Relaxed structures: BaCaMnTe3

One point defect at a time was put into BaCaMnTe3: Mn-on-Te antisite (6-fold site); Ca-on-Ba antisite. The perfect cell has 36 atoms. Its lattice was held, and the atoms relaxed.

BaCaMnTe3 (Cmcm), spin-polarized, not the ground state, relaxed in HSE06:
{"group": "Cmcm", "cell": {"a": 4.595, "b": 15.218, "c": 11.833}, "sites": [["Ba", "4c", 0, 0.2452, 0.25], ["Ca", "4a", 0, 0, 0], ["Mn", "4c", 0, 0.4713, 0.75], ["Te", "4c", 0, 0.077, 0.75], ["Te", "8f", 0, 0.3627, 0.5671]]}

BaCaMnTe3 (Cmcm), spin-polarized, not the ground state, relaxed in r2SCAN+rVV10:
{"group": "Cmcm", "cell": {"a": 4.572, "b": 15.036, "c": 11.674}, "sites": [["Ba", "4c", 0, 0.2486, 0.25], ["Ca", "4a", 0, 0, 0], ["Mn", "4c", 0, 0.4678, 0.75], ["Te", "4c", 0, 0.0737, 0.75], ["Te", "8f", 0, 0.3604, 0.5648]]}

A neutral Mn-on-Te antisite (6-fold site) in BaCaMnTe3 (Cmcm), 36-atom cell, spin-polarized, not the ground state, relaxed in HSE06:
{"group": "Amm2", "cell": {"a": 11.833, "b": 13.784, "c": 15.218}, "sites": [["Ba", "2a", 0, 0, 0.5724], ["Ba", "2b", 0.5, 0, 0.088], ["Ba", "4d", 0, 0.1772, 0.0739], ["Ba", "4e", 0.5, 0.1679, 0.5903], ["Ca", "4c", 0.2522, 0, 0.3401], ["Ca", "8f", 0.2486, 0.1658, 0.8341], ["Mn", "2a", 0, 0, 0.2417], ["Mn", "2a", 0, 0, 0.8633], ["Mn", "2b", 0.5, 0, 0.8055], ["Mn", "4d", 0, 0.1624, 0.3563], ["Mn", "4e", 0.5, 0.1655, 0.3058], ["Te", "2b", 0.5, 0, 0.4138], ["Te", "4c", 0.181, 0, 0.975], ["Te", "4c", 0.3175, 0, 0.6968], ["Te", "4d", 0, 0.1645, 0.7564], ["Te", "4e", 0.5, 0.1671, 0.9106], ["Te", "8f", 0.1836, 0.1667, 0.4688], ["Te", "8f", 0.3152, 0.1638, 0.1984]]}

A neutral Mn-on-Te antisite (6-fold site) in BaCaMnTe3 (Cmcm), 36-atom cell, spin-polarized, not the ground state, relaxed in PBEsol:
{"group": "Amm2", "cell": {"a": 11.554, "b": 13.552, "c": 14.769}, "sites": [["Ba", "2a", 0, 0, 0.5791], ["Ba", "2b", 0.5, 0, 0.0827], ["Ba", "4d", 0, 0.1719, 0.079], ["Ba", "4e", 0.5, 0.1676, 0.586], ["Ca", "4c", 0.2513, 0, 0.3391], ["Ca", "8f", 0.2488, 0.167, 0.8337], ["Mn", "2a", 0, 0, 0.2553], ["Mn", "2a", 0, 0, 0.8648], ["Mn", "2b", 0.5, 0, 0.8006], ["Mn", "4d", 0, 0.1605, 0.3647], ["Mn", "4e", 0.5, 0.1646, 0.2996], ["Te", "2b", 0.5, 0, 0.4082], ["Te", "4c", 0.1827, 0, 0.9758], ["Te", "4c", 0.3154, 0, 0.6931], ["Te", "4d", 0, 0.1686, 0.761], ["Te", "4e", 0.5, 0.168, 0.905], ["Te", "8f", 0.1851, 0.166, 0.4733], ["Te", "8f", 0.3126, 0.1633, 0.1937]]}

A neutral Mn-on-Te antisite (6-fold site) in BaCaMnTe3 (Cmcm), 36-atom cell, spin-polarized, not the ground state, relaxed in r2SCAN:
{"group": "Amm2", "cell": {"a": 11.811, "b": 13.783, "c": 15.186}, "sites": [["Ba", "2a", 0, 0, 0.5757], ["Ba", "2b", 0.5, 0, 0.0849], ["Ba", "4d", 0, 0.1744, 0.0778], ["Ba", "4e", 0.5, 0.1677, 0.5876], ["Ca", "4c", 0.252, 0, 0.3399], ["Ca", "8f", 0.2486, 0.1662, 0.8338], ["Mn", "2a", 0, 0, 0.2501], ["Mn", "2a", 0, 0, 0.8645], ["Mn", "2b", 0.5, 0, 0.8029], ["Mn", "4d", 0, 0.1622, 0.3599], ["Mn", "4e", 0.5, 0.1652, 0.3029], ["Te", "2b", 0.5, 0, 0.4102], ["Te", "4c", 0.1815, 0, 0.9741], ["Te", "4c", 0.3172, 0, 0.696], ["Te", "4d", 0, 0.1655, 0.7592], ["Te", "4e", 0.5, 0.1674, 0.907], ["Te", "8f", 0.1835, 0.1665, 0.4695], ["Te", "8f", 0.3148, 0.1637, 0.1973]]}

A neutral Mn-on-Te antisite (6-fold site) in BaCaMnTe3 (Cmcm), 36-atom cell, spin-polarized, not the ground state, relaxed in r2SCAN+rVV10:
{"group": "Amm2", "cell": {"a": 11.674, "b": 13.716, "c": 15.036}, "sites": [["Ba", "2a", 0, 0, 0.5777], ["Ba", "2b", 0.5, 0, 0.0838], ["Ba", "4d", 0, 0.1743, 0.0792], ["Ba", "4e", 0.5, 0.1677, 0.5863], ["Ca", "4c", 0.2505, 0, 0.3395], ["Ca", "8f", 0.2487, 0.1662, 0.834], ["Mn", "2a", 0, 0, 0.2485], ["Mn", "2a", 0, 0, 0.8659], ["Mn", "2b", 0.5, 0, 0.8017], ["Mn", "4d", 0, 0.1615, 0.3609], ["Mn", "4e", 0.5, 0.1651, 0.3014], ["Te", "2b", 0.5, 0, 0.4093], ["Te", "4c", 0.1836, 0, 0.9761], ["Te", "4c", 0.315, 0, 0.6944], ["Te", "4d", 0, 0.1657, 0.7599], ["Te", "4e", 0.5, 0.1675, 0.9066], ["Te", "8f", 0.1855, 0.1665, 0.4714], ["Te", "8f", 0.3124, 0.1637, 0.1956]]}

A neutral Ca-on-Ba antisite in BaCaMnTe3 (Cmcm), 36-atom cell, spin-polarized, not the ground state, relaxed in HSE06:
{"group": "Amm2", "cell": {"a": 11.833, "b": 13.784, "c": 15.218}, "sites": [["Ba", "2b", 0.5, 0, 0.0892], ["Ba", "4d", 0, 0.1688, 0.079], ["Ba", "4e", 0.5, 0.1652, 0.5907], ["Ca", "2a", 0, 0, 0.5564], ["Ca", "4c", 0.2496, 0, 0.3328], ["Ca", "8f", 0.2488, 0.1669, 0.8347], ["Mn", "2a", 0, 0, 0.8613], ["Mn", "2b", 0.5, 0, 0.8074], ["Mn", "4d", 0, 0.1688, 0.3578], ["Mn", "4e", 0.5, 0.1667, 0.3058], ["Te", "2a", 0, 0, 0.2544], ["Te", "2b", 0.5, 0, 0.4111], ["Te", "4c", 0.1823, 0, 0.9715], ["Te", "4c", 0.3177, 0, 0.6989], ["Te", "4d", 0, 0.1625, 0.7521], ["Te", "4e", 0.5, 0.168, 0.9126], ["Te", "8f", 0.1773, 0.1608, 0.4727], ["Te", "8f", 0.317, 0.1672, 0.1971]]}

A neutral Ca-on-Ba antisite in BaCaMnTe3 (Cmcm), 36-atom cell, spin-polarized, not the ground state, relaxed in PBEsol:
{"group": "Amm2", "cell": {"a": 11.554, "b": 13.552, "c": 14.769}, "sites": [["Ba", "2b", 0.5, 0, 0.085], ["Ba", "4d", 0, 0.1686, 0.0827], ["Ba", "4e", 0.5, 0.1652, 0.5865], ["Ca", "2a", 0, 0, 0.5665], ["Ca", "4c", 0.2496, 0, 0.3327], ["Ca", "8f", 0.2485, 0.1674, 0.8351], ["Mn", "2a", 0, 0, 0.8668], ["Mn", "2b", 0.5, 0, 0.8022], ["Mn", "4d", 0, 0.1687, 0.3623], ["Mn", "4e", 0.5, 0.1667, 0.3006], ["Te", "2a", 0, 0, 0.2586], ["Te", "2b", 0.5, 0, 0.4061], ["Te", "4c", 0.1844, 0, 0.9755], ["Te", "4c", 0.3153, 0, 0.695], ["Te", "4d", 0, 0.1609, 0.7554], ["Te", "4e", 0.5, 0.168, 0.9075], ["Te", "8f", 0.1788, 0.1607, 0.4764], ["Te", "8f", 0.315, 0.1673, 0.1931]]}

A neutral Ca-on-Ba antisite in BaCaMnTe3 (Cmcm), 36-atom cell, spin-polarized, not the ground state, relaxed in r2SCAN:
{"group": "Amm2", "cell": {"a": 11.811, "b": 13.783, "c": 15.186}, "sites": [["Ba", "2b", 0.5, 0, 0.0869], ["Ba", "4d", 0, 0.1687, 0.0811], ["Ba", "4e", 0.5, 0.1652, 0.5884], ["Ca", "2a", 0, 0, 0.5598], ["Ca", "4c", 0.2496, 0, 0.3328], ["Ca", "8f", 0.2487, 0.167, 0.8347], ["Mn", "2a", 0, 0, 0.8635], ["Mn", "2b", 0.5, 0, 0.8052], ["Mn", "4d", 0, 0.1687, 0.36], ["Mn", "4e", 0.5, 0.1667, 0.3035], ["Te", "2a", 0, 0, 0.2572], ["Te", "2b", 0.5, 0, 0.4082], ["Te", "4c", 0.1825, 0, 0.972], ["Te", "4c", 0.3176, 0, 0.6984], ["Te", "4d", 0, 0.1621, 0.7546], ["Te", "4e", 0.5, 0.168, 0.9096], ["Te", "8f", 0.1774, 0.1607, 0.4733], ["Te", "8f", 0.3168, 0.1672, 0.1966]]}

A neutral Ca-on-Ba antisite in BaCaMnTe3 (Cmcm), 36-atom cell, spin-polarized, not the ground state, relaxed in r2SCAN+rVV10:
{"group": "Amm2", "cell": {"a": 11.674, "b": 13.716, "c": 15.036}, "sites": [["Ba", "2b", 0.5, 0, 0.0856], ["Ba", "4d", 0, 0.1685, 0.082], ["Ba", "4e", 0.5, 0.1653, 0.5869], ["Ca", "2a", 0, 0, 0.5663], ["Ca", "4c", 0.2495, 0, 0.3329], ["Ca", "8f", 0.2487, 0.1672, 0.8348], ["Mn", "2a", 0, 0, 0.8649], ["Mn", "2b", 0.5, 0, 0.8035], ["Mn", "4d", 0, 0.1685, 0.3612], ["Mn", "4e", 0.5, 0.1667, 0.302], ["Te", "2a", 0, 0, 0.2572], ["Te", "2b", 0.5, 0, 0.4076], ["Te", "4c", 0.1847, 0, 0.9736], ["Te", "4c", 0.3152, 0, 0.6964], ["Te", "4d", 0, 0.1614, 0.7542], ["Te", "4e", 0.5, 0.168, 0.909], ["Te", "8f", 0.1793, 0.1608, 0.4751], ["Te", "8f", 0.3145, 0.1672, 0.1947]]}
